Relaxed structures: LaInO3

In LaInO3, one In atom in 8 was replaced by Na, Hf or Re. All runs used one cell of 40 atoms, in which the atoms and the lattice relaxed.

Na substituting for In in LaInO3 (Pnma), 1 in 8, spin-polarized, relaxed in r2SCAN:
{"group": "P-1", "cell": {"a": 8.273, "b": 8.274, "c": 10.047, "alpha": 113.09, "beta": 113.38, "gamma": 92.36}, "sites": [["In", "1c", 0, 0.5, 0], ["In", "1d", 0.5, 0, 0], ["In", "1e", 0.5, 0.5, 0], ["In", "2i", 0.2514, 0.7497, 0.4996], ["In", "2i", 0.2562, 0.2522, 0.5082], ["La", "2i", 0.1415, 0.0853, 0.7535], ["La", "2i", 0.1595, 0.6067, 0.7505], ["La", "2i", 0.3274, 0.895, 0.2423], ["La", "2i", 0.3482, 0.3993, 0.2464], ["Na", "1a", 0, 0, 0], ["O", "2i", 0.0226, 0.2319, 0.9374], ["O", "2i", 0.0278, 0.7275, 0.5584], ["O", "2i", 0.0938, 0.5416, 0.2517], ["O", "2i", 0.168, 0.9684, 0.4419], ["O", "2i", 0.2102, 0.1631, 0.2643], ["O", "2i", 0.2302, 0.9161, 0.9399], ["O", "2i", 0.2784, 0.5847, 0.0518], ["O", "2i", 0.2936, 0.3407, 0.7523], ["O", "2i", 0.3344, 0.5355, 0.5668], ["O", "2i", 0.4121, 0.9528, 0.7492], ["O", "2i", 0.4639, 0.7657, 0.4293], ["O", "2i", 0.4697, 0.2774, 0.0554]]}

Na substituting for In in LaInO3 (Pnma), 1 in 8, spin-polarized, relaxed in PBEsol:
{"group": "P-1", "cell": {"a": 8.248, "b": 8.251, "c": 9.985, "alpha": 113.18, "beta": 113.03, "gamma": 92.62}, "sites": [["In", "1c", 0, 0.5, 0], ["In", "1d", 0.5, 0, 0], ["In", "1e", 0.5, 0.5, 0], ["In", "2i", 0.2496, 0.7491, 0.5002], ["In", "2i", 0.2519, 0.2564, 0.5086], ["La", "2i", 0.0839, 0.1424, 0.7568], ["La", "2i", 0.1062, 0.676, 0.7602], ["La", "2i", 0.3919, 0.8367, 0.247], ["La", "2i", 0.403, 0.348, 0.2463], ["Na", "1a", 0, 0, 0], ["O", "2i", 0.0345, 0.8341, 0.5641], ["O", "2i", 0.0421, 0.5889, 0.2519], ["O", "2i", 0.0871, 0.7703, 0.0597], ["O", "2i", 0.1642, 0.2169, 0.2655], ["O", "2i", 0.2311, 0.0243, 0.9372], ["O", "2i", 0.2388, 0.5393, 0.5773], ["O", "2i", 0.269, 0.9703, 0.436], ["O", "2i", 0.2778, 0.4653, 0.0557], ["O", "2i", 0.34, 0.2884, 0.7518], ["O", "2i", 0.4116, 0.7212, 0.9492], ["O", "2i", 0.4622, 0.6639, 0.4293], ["O", "2i", 0.4623, 0.9066, 0.7476]]}

Hf substituting for In in LaInO3 (Pnma), 1 in 8, relaxed in r2SCAN:
{"group": "P-1", "cell": {"a": 8.283, "b": 8.303, "c": 10.079, "alpha": 113.28, "beta": 113.28, "gamma": 92.14}, "sites": [["Hf", "1a", 0, 0, 0], ["In", "1c", 0, 0.5, 0], ["In", "1d", 0.5, 0, 0], ["In", "1e", 0.5, 0.5, 0], ["In", "2i", 0.2492, 0.2478, 0.4962], ["In", "2i", 0.2514, 0.7503, 0.4998], ["La", "2i", 0.0914, 0.6387, 0.7446], ["La", "2i", 0.1053, 0.1609, 0.7466], ["La", "2i", 0.3967, 0.3442, 0.2514], ["La", "2i", 0.4121, 0.856, 0.2513], ["O", "2i", 0.0285, 0.3319, 0.5538], ["O", "2i", 0.0401, 0.0849, 0.2385], ["O", "2i", 0.0786, 0.2696, 0.0574], ["O", "2i", 0.1599, 0.7039, 0.2479], ["O", "2i", 0.2162, 0.5159, 0.9337], ["O", "2i", 0.222, 0.0279, 0.5554], ["O", "2i", 0.2694, 0.9809, 0.0612], ["O", "2i", 0.2716, 0.469, 0.437], ["O", "2i", 0.3437, 0.7935, 0.7521], ["O", "2i", 0.418, 0.2143, 0.9347], ["O", "2i", 0.4552, 0.4082, 0.7493], ["O", "2i", 0.4677, 0.1643, 0.4375]]}

Hf substituting for In in LaInO3 (Pnma), 1 in 8, relaxed in PBEsol:
{"group": "P-1", "cell": {"a": 8.249, "b": 8.27, "c": 10.03, "alpha": 113.18, "beta": 113.24, "gamma": 92.34}, "sites": [["Hf", "1a", 0, 0, 0], ["In", "1c", 0, 0.5, 0], ["In", "1d", 0.5, 0, 0], ["In", "1e", 0.5, 0.5, 0], ["In", "2i", 0.2497, 0.248, 0.4967], ["In", "2i", 0.2515, 0.7503, 0.4996], ["La", "2i", 0.0884, 0.6393, 0.744], ["La", "2i", 0.1041, 0.1625, 0.7463], ["La", "2i", 0.3966, 0.3412, 0.2509], ["La", "2i", 0.4139, 0.8557, 0.2505], ["O", "2i", 0.0296, 0.3335, 0.5554], ["O", "2i", 0.0369, 0.084, 0.238], ["O", "2i", 0.0792, 0.2703, 0.0591], ["O", "2i", 0.1605, 0.7082, 0.2479], ["O", "2i", 0.2148, 0.5146, 0.9305], ["O", "2i", 0.2224, 0.0287, 0.5575], ["O", "2i", 0.2701, 0.4677, 0.434], ["O", "2i", 0.2704, 0.9826, 0.0637], ["O", "2i", 0.3429, 0.79, 0.7522], ["O", "2i", 0.4163, 0.2128, 0.9317], ["O", "2i", 0.4598, 0.4089, 0.7494], ["O", "2i", 0.4661, 0.1629, 0.4343]]}

Re substituting for In in LaInO3 (Pnma), 1 in 8, spin-polarized, relaxed in r2SCAN:
{"group": "P-1", "cell": {"a": 8.255, "b": 8.261, "c": 9.914, "alpha": 113.17, "beta": 112.69, "gamma": 92.78}, "sites": [["In", "1c", 0, 0.5, 0], ["In", "1d", 0.5, 0, 0], ["In", "1e", 0.5, 0.5, 0], ["In", "2i", 0.2466, 0.7503, 0.4989], ["In", "2i", 0.2478, 0.2492, 0.5021], ["La", "2i", 0.0865, 0.1417, 0.7628], ["La", "2i", 0.1056, 0.6648, 0.7561], ["La", "2i", 0.3962, 0.8403, 0.2483], ["La", "2i", 0.4126, 0.3548, 0.2539], ["O", "2i", 0.0351, 0.834, 0.5695], ["O", "2i", 0.0458, 0.5933, 0.2495], ["O", "2i", 0.0861, 0.7812, 0.0493], ["O", "2i", 0.155, 0.1921, 0.2399], ["O", "2i", 0.2244, 0.0241, 0.9525], ["O", "2i", 0.2256, 0.5255, 0.5567], ["O", "2i", 0.2712, 0.9704, 0.4365], ["O", "2i", 0.277, 0.4757, 0.0613], ["O", "2i", 0.3386, 0.2915, 0.7515], ["O", "2i", 0.42, 0.7182, 0.9398], ["O", "2i", 0.4486, 0.9091, 0.7488], ["O", "2i", 0.4726, 0.6687, 0.445], ["Re", "1a", 0, 0, 0]]}

Re substituting for In in LaInO3 (Pnma), 1 in 8, spin-polarized, relaxed in PBEsol:
{"group": "P-1", "cell": {"a": 8.224, "b": 8.229, "c": 9.859, "alpha": 113.07, "beta": 112.51, "gamma": 93.18}, "sites": [["In", "1c", 0, 0.5, 0], ["In", "1d", 0.5, 0, 0], ["In", "1e", 0.5, 0.5, 0], ["In", "2i", 0.2461, 0.7504, 0.4988], ["In", "2i", 0.2472, 0.2493, 0.5029], ["La", "2i", 0.0837, 0.1423, 0.765], ["La", "2i", 0.1056, 0.6683, 0.7572], ["La", "2i", 0.3972, 0.8373, 0.2483], ["La", "2i", 0.4149, 0.3534, 0.2545], ["O", "2i", 0.0376, 0.8363, 0.5741], ["O", "2i", 0.0419, 0.5927, 0.2492], ["O", "2i", 0.089, 0.7848, 0.0503], ["O", "2i", 0.1544, 0.1926, 0.2379], ["O", "2i", 0.2229, 0.0237, 0.9519], ["O", "2i", 0.226, 0.5266, 0.5593], ["O", "2i", 0.271, 0.9695, 0.4338], ["O", "2i", 0.2773, 0.4758, 0.064], ["O", "2i", 0.3373, 0.2867, 0.7518], ["O", "2i", 0.4188, 0.7165, 0.9374], ["O", "2i", 0.4522, 0.9099, 0.7486], ["O", "2i", 0.4719, 0.6663, 0.4434], ["Re", "1a", 0, 0, 0]]}
